Monoclinic Na2FeS2O8 from first principles

The starting structure is that of Na2MnS2O8 (C2/c), with Mn replaced by Fe.

Method
VASP relaxed the atoms and the lattice in PBE+U, with PBE PAW potentials (O, Na_pv, S, Fe_pv), a 520 eV cutoff, Gaussian smearing of 0.05 eV, U = 5.3 eV on Fe d and 4×4×3 k-points along the computed cell's own vectors. r2SCAN was run once at that geometry, with no U, from the same starting spins. The spins are collinear and spin–orbit coupling is left out, so no moment has an orbital part. An atom's moment is the part within a sphere round it, so the atoms' moments needn't add up to the cell's. In a test, such moments on V to Ni lay typically 0.2 to 0.4 μB from measured ordered moments. In a test, a search of spin orders like the one below ended with antiparallel spins for three in four known antiferromagnets, and with parallel ones for seven in eight ferromagnets.

Computing times, on virtual CPUs of a shared server
Method | k-points | Work | Runs | Total CPU time
PBE+U (VASP) | 4×4×3 | 1 cell of 26 atoms, relaxed | 5 | 2.3 h
r2SCAN (VASP) | 4×4×3 | 1 cell of 26 atoms, fixed geometry | 1 | 60 min
A total includes any relaxation, mostly from another method's geometry, and further runs for band edges, spin states, other properties or references, whose cells and meshes can differ.

The PBE+U formation energy is against the pure elements, each relaxed by the same method but with no U on Fe. It includes the fitted corrections of Wang et al. (2021) that the Materials Project uses: −0.687 eV for each O and −2.256 eV for each Fe. In a test on known compounds, such values lay typically 0.05 eV per atom from measured enthalpies, and over 0.18 in one case of ten. It doesn't show whether the crystal is stable against other compounds.

Results
Property | Method and value
Net spin moment of the 26-atom cell | PBE+U gives 0.00 μB, r2SCAN gives 0.00 μB
Formation energy | PBE+U gives −2.051 eV/atom
Volume | PBE+U gives 12.81 Å³ per atom

In PBE+U the state given has antiparallel spins that cancel, and a gap at the computed k-points. Its spins started with sizes of 5 μB on Fe. The crystal was first relaxed from a start with parallel spins, and one other pattern of signs was then tried at that geometry. That lay 1 meV per atom of Fe below the first state, so it was relaxed in its turn and is the one given. The first had parallel spins, with a net moment of 8.00 μB for this cell. So small a difference leaves the true order open. The relaxation kept the symmetry of the atoms and their starting spins. Any distortions of under 0.02 Å were then averaged out.

Structure
The crystal is monoclinic (C2/c). Its 26-atom cell in extended XYZ format, in Å:
26
Lattice="5.094 -4.0867 -0.0719 5.094 4.0867 -0.0719 -4.2087 0 8.0616" pbc="T T T"
O 0.312 0.905 2.378
O -1.792 -0.905 6.409
O 7.771 0.905 1.509
O 5.667 -0.905 5.54
O 1.371 0.824 0.185
O -0.734 -0.824 4.216
O 6.713 0.824 3.702
O 4.609 -0.824 7.733
O 2.506 -1.143 2.885
O 0.402 1.143 6.916
O 5.577 -1.143 1.002
O 3.473 1.143 5.033
O 2.475 1.908 2.063
O 0.37 -1.908 6.094
O 5.609 1.908 1.824
O 3.505 -1.908 5.855
Na 3.46 -0.398 0.371
Na 4.624 -0.398 3.517
Na 1.355 0.398 4.401
Na 2.52 0.398 7.547
S 1.836 -2.425 2.563
S -0.269 2.425 6.594
S 6.248 -2.425 1.324
S 4.144 2.425 5.354
Fe 1.937 -3.339 5.974
Fe 4.042 3.339 1.944

Spin moments in μB, in the same order of atoms:
PBE+U: −0.01 0.01 −0.01 0.01 0.01 −0.01 0.01 −0.01 0.00 0.00 0.00 0.00 −0.02 0.02 −0.02 0.02 0.00 0.00 0.00 0.00 0.00 0.00 0.00 0.00 3.78 −3.78
r2SCAN: −0.03 0.03 −0.03 0.03 0.02 −0.02 0.02 −0.02 0.00 0.00 0.00 0.00 −0.03 0.03 −0.03 0.03 0.00 0.00 0.00 0.00 0.00 0.00 0.00 0.00 3.69 −3.69